Crystal record: TiCo5As (P4/mmm)

TiCo5As was derived from TiNi5As (P4/mmm) by replacing Ni by Co.

Method
Structure relaxed by r2SCAN in the program VASP. Also run on that structure: optPBE-vdW (VASP). Relaxed separately: PBEsol (VASP) and the machine-learned potential PET-OMat-S.

Computing times, on virtual CPUs of a shared Intel Xeon server
Method | k-points | One run
r2SCAN (VASP) | 10×10×6 | not given
PBEsol (VASP) | 10×10×6 | not given
optPBE-vdW (VASP) | 10×10×6 | not given
PET-OMat-S | n/a | under 1 s on 1 CPU
PBEsol+DMFT (w2dynamics) | 12×12×6 | 15 min on 8 CPUs
One run is the wall time to compute the 7-atom cell from scratch, at fixed geometry with those k-points, plus any analysis of its bands, orbitals and charges, which differs between methods. DMFT's k-points and times are for primitive cells, which can have fewer atoms, and one run covers its bands and all the iterations of its loop.

r2SCAN tends to overstate a metal's moments. optPBE-vdW is a nonlocal van der Waals functional whose exchange was fitted to molecular dimers. The density of states is a broadened average over interpolated bands, and can be 20% or more from the value at the Fermi level itself. Bulk TiCo5As was computed with parallel spins. At its relaxed geometry under PBEsol, the lower of two antiparallel starts ends within 15 meV per magnetic atom, so the true order is left open. That test may not hold for r2SCAN, which finds much larger moments.

Structure
The crystal is tetragonal, P4/mmm (No. 123), with a = 3.694 Å, c = 6.222 Å. Its sites are Ti 1a (0, 0, 0); Co 1c (1/2, 1/2, 0), 4i (0, 1/2, 0.272); As 1d (1/2, 1/2, 1/2).

Properties
Property | Method and value
Formation energy (eV/atom) | PBEsol gives −0.178, PET-OMat-S gives −0.122
Spin moment per atom (μB) | PBEsol gives 0.44, optPBE-vdW gives 0.46
Volume per atom (Å³) | PBEsol gives 11.82, PET-OMat-S gives 12.31
Bulk modulus (GPa) | PET-OMat-S gives 161
Density of states at E_F (states/eV per atom) | PBEsol gives 1.33, optPBE-vdW gives 1.34

The hybrid HSE06 in the program VASP has no result, as it failed a test of convergence. Dynamical mean-field theory (PBEsol+DMFT in w2dynamics; U = 7.3 eV and J = 0.88 eV on Co d; U = 3.7 eV and J = 0.57 eV on Ti d; a static U of 2 eV on As p) describes the paramagnet at 600 K. Such results depend on U and J, and some true Mott insulators stay metals. The paramagnet is a Fermi liquid. It has a mass enhancement of 1.8 and no large unscreened d moment.

Stability
At 0 K, PET-OMat-S finds no imaginary vibration in a supercell of 56 atoms.